Relaxed structures: MnCoSb

In MnCoSb, one Co atom in 8 was replaced by Ni, Cu or Ag. All runs used one cell of 24 atoms, in which the atoms and the lattice relaxed.

Ni substituting for Co in MnCoSb (F-43m), 1 in 8, spin-polarized, relaxed in PBE (VASP):
{"group": "F-43m", "cell": {"a": 11.654}, "sites": [["Co", "4b", 0, 0, 0.5], ["Co", "24g", 0.0005, 0.25, 0.25], ["Mn", "16e", 0.1248, 0.1248, 0.3752], ["Mn", "16e", 0.1258, 0.1258, 0.8742], ["Ni", "4a", 0, 0, 0], ["Sb", "16e", 0.125, 0.125, 0.625], ["Sb", "16e", 0.1258, 0.1258, 0.1258]]}

Cu substituting for Co in MnCoSb (F-43m), 1 in 8, spin-polarized, relaxed in PBE (VASP):
{"group": "F-43m", "cell": {"a": 11.696}, "sites": [["Co", "4b", 0, 0, 0.5], ["Co", "24g", 0.0004, 0.25, 0.75], ["Cu", "4a", 0, 0, 0], ["Mn", "16e", 0.1241, 0.1241, 0.3759], ["Mn", "16e", 0.1273, 0.1273, 0.8727], ["Sb", "16e", 0.1246, 0.1246, 0.6246], ["Sb", "16e", 0.128, 0.128, 0.128]]}

Ag substituting for Co in MnCoSb (F-43m), 1 in 8, spin-polarized, relaxed in PBE (VASP):
{"group": "F-43m", "cell": {"a": 11.786}, "sites": [["Ag", "4a", 0, 0, 0], ["Co", "4b", 0, 0, 0.5], ["Co", "24g", 0.0017, 0.25, 0.75], ["Mn", "16e", 0.1235, 0.1235, 0.3765], ["Mn", "16e", 0.1315, 0.1315, 0.8685], ["Sb", "16e", 0.1238, 0.1238, 0.6238], ["Sb", "16e", 0.1324, 0.1324, 0.1324]]}
